MoPtS4 (C2/m)

MoPtS4 was modelled from ZrPtSe4 (C2/m; itself made from PtSe2 by substitution) by replacing Se by S, then replacing Zr by Mo.

Structure relaxed by r2SCAN+rVV10 in our DFT code. Relaxed separately: rVV10 (our DFT code).

Computing times, on virtual CPUs of a shared Intel Xeon (Granite Rapids) server
Method | k-points | One run
r2SCAN+rVV10 (our DFT code) | 10×7×10 | 3.8 min on 1 CPU
r2SCAN+rVV10 (VASP) | 10×7×10 | not given
rVV10 (our DFT code) | 10×7×10 | 2.5 min on 1 CPU
r2SCAN (our DFT code) | 10×7×10 | 2.3 min on 1 CPU
HSE06 (our DFT code) | 6×4×6 | 2.3 min on 4 CPUs
One run is the wall time to compute the 6-atom cell from scratch, at fixed geometry with those k-points, plus any analysis of its bands, orbitals and charges, which differs between methods.

A machine-learned potential finds that this structure, once disturbed, distorts and gains at least 81 meV per atom. The formation energy's elemental references include the S8 molecule. The density of states is a broadened average over interpolated bands, and can be 20% or more from the value at the Fermi level itself.

Property | Method and value
Formation energy (eV/atom) | r2SCAN+rVV10 gives −0.494, rVV10 gives −0.456
Volume per atom (Å³) | r2SCAN+rVV10 gives 18.79, rVV10 gives 19.41
Density of states at E_F (states/eV per atom) | r2SCAN+rVV10 gives 0.50, rVV10 gives 0.56

It has no band gap in r2SCAN+rVV10, and the states at the Fermi level are mainly Mo d and S p. The tight-binding model GFN1-xTB disagrees on the volume per atom, giving 17.36 Å³.

The crystal is monoclinic (C2/m). Its primitive cell in fractional coordinates:
a, b, c = 3.4, 6.187, 6.367 Å; α, β, γ = 117.96°, 105.49°, 90°
S 0.8749 0.2042 0.7499
S 0.1251 0.7958 0.2501
S 0.378 0.7096 0.7559
S 0.622 0.2904 0.2441
Mo 0.5 0.5 0
Pt 0 0 0